Relaxed structures: Ge2SSe

In a sheet of Ge2SSe, every Ge atom was replaced by Cd, Sn or Pb. Each began in the structure of Ge2SSe, and the atoms and the in-plane lattice relaxed within its symmetry.

A sheet of Ge2SSe, relaxed in LDA (VASP):
4
Lattice="3.818 0 0 0 4.0166 0 0 0 15.7301" pbc="T T F"
Ge 0 0.553 6.685
S 1.909 2.928 6.706
Ge 1.909 2.686 9.05
Se 0 0.9 9.165

A sheet of Cd2SSe, unstable to distortion according to a learned potential, relaxed in LDA (VASP):
4
Lattice="3.7648 0 0 0 3.7648 0 0 0 15.7001" pbc="T T F"
S 1.882 2.597 6.306
Cd 0 0.715 6.656
Cd 1.882 2.597 8.902
Se 0 0.715 9.41

A sheet of Sn2SSe, relaxed in LDA (VASP):
4
Lattice="4.0983 0 0 0 4.1791 0 0 0 15.6629" pbc="T T F"
Sn 0 0.626 6.394
S 2.049 2.983 6.599
Se 0 0.879 9.058
Sn 2.049 2.866 9.15

A sheet of Sn2SSe, held on the lattice of Ge2SSe, relaxed in LDA (VASP):
4
Lattice="3.8185 0 0 0 4.0178 0 0 0 15.7301" pbc="T T F"
Sn 0 0.59 6.238
S 1.909 2.812 6.929
Se 0 0.847 8.893
Sn 1.909 2.822 9.546

A sheet of Sn2SSe, held on the lattice of Ge2SSe, relaxed in PBE (CP2K) (doubtful: it relaxed to a cell whose proportions differ from the given one's by over 8%):
4
Lattice="3.8482 0 0 0 4.3772 0 0 0 15.7301" pbc="T T F"
Sn 0 0.601 6.296
S 1.924 3.153 6.827
Se 0 0.969 9.014
Sn 1.924 2.979 9.468
